Relaxed structures: Al6PAs5

In Al6PAs5, every Al atom was replaced by Ga or In. Each began in the structure of Al6PAs5, and the atoms and the lattice relaxed within its symmetry.

Al6PAs5 (P-4m2), relaxed in r2SCAN+D3(BJ)-ATM:
{"group": "P-4m2", "cell": {"a": 3.978, "c": 16.865}, "sites": [["Al", "2g", 0, 0.5, 0.0787], ["Al", "2g", 0, 0.5, 0.4157], ["Al", "2g", 0, 0.5, 0.753], ["As", "1d", 0, 0, 0.5], ["As", "2e", 0, 0, 0.1628], ["As", "2f", 0.5, 0.5, 0.3314], ["P", "1b", 0.5, 0.5, 0]]}

Ga6PAs5 (P-4m2), relaxed in r2SCAN:
{"group": "P-4m2", "cell": {"a": 3.982, "c": 16.882}, "sites": [["As", "1d", 0, 0, 0.5], ["As", "2e", 0, 0, 0.1629], ["As", "2f", 0.5, 0.5, 0.3314], ["Ga", "2g", 0, 0.5, 0.0786], ["Ga", "2g", 0, 0.5, 0.4157], ["Ga", "2g", 0, 0.5, 0.753], ["P", "1b", 0.5, 0.5, 0]]}

In6PAs5 (P-4m2), relaxed in PBEsol:
{"group": "P-4m2", "cell": {"a": 4.285, "c": 18.122}, "sites": [["As", "1d", 0, 0, 0.5], ["As", "2e", 0, 0, 0.1628], ["As", "2f", 0.5, 0.5, 0.3313], ["In", "2g", 0, 0.5, 0.0786], ["In", "2g", 0, 0.5, 0.4156], ["In", "2g", 0, 0.5, 0.753], ["P", "1b", 0.5, 0.5, 0]]}

In6PAs5 (P-4m2), relaxed in r2SCAN+D3(BJ)-ATM:
{"group": "P-4m2", "cell": {"a": 4.282, "c": 18.124}, "sites": [["As", "1d", 0, 0, 0.5], ["As", "2e", 0, 0, 0.1629], ["As", "2f", 0.5, 0.5, 0.3314], ["In", "2g", 0, 0.5, 0.0788], ["In", "2g", 0, 0.5, 0.4157], ["In", "2g", 0, 0.5, 0.7529], ["P", "1b", 0.5, 0.5, 0]]}

Ga6PAs5 (P-4m2), held on the lattice of Al6PAs5, relaxed in r2SCAN:
{"group": "P-4m2", "cell": {"a": 3.992, "c": 16.925}, "sites": [["As", "1d", 0, 0, 0.5], ["As", "2e", 0, 0, 0.1629], ["As", "2f", 0.5, 0.5, 0.3314], ["Ga", "2g", 0, 0.5, 0.0786], ["Ga", "2g", 0, 0.5, 0.4157], ["Ga", "2g", 0, 0.5, 0.753], ["P", "1b", 0.5, 0.5, 0]]}

Ga6PAs5 (P-4m2), held on the lattice of Al6PAs5, relaxed in PBEsol:
{"group": "P-4m2", "cell": {"a": 3.989, "c": 16.907}, "sites": [["As", "1d", 0, 0, 0.5], ["As", "2e", 0, 0, 0.1627], ["As", "2f", 0.5, 0.5, 0.3313], ["Ga", "2g", 0, 0.5, 0.0784], ["Ga", "2g", 0, 0.5, 0.4156], ["Ga", "2g", 0, 0.5, 0.7531], ["P", "1b", 0.5, 0.5, 0]]}
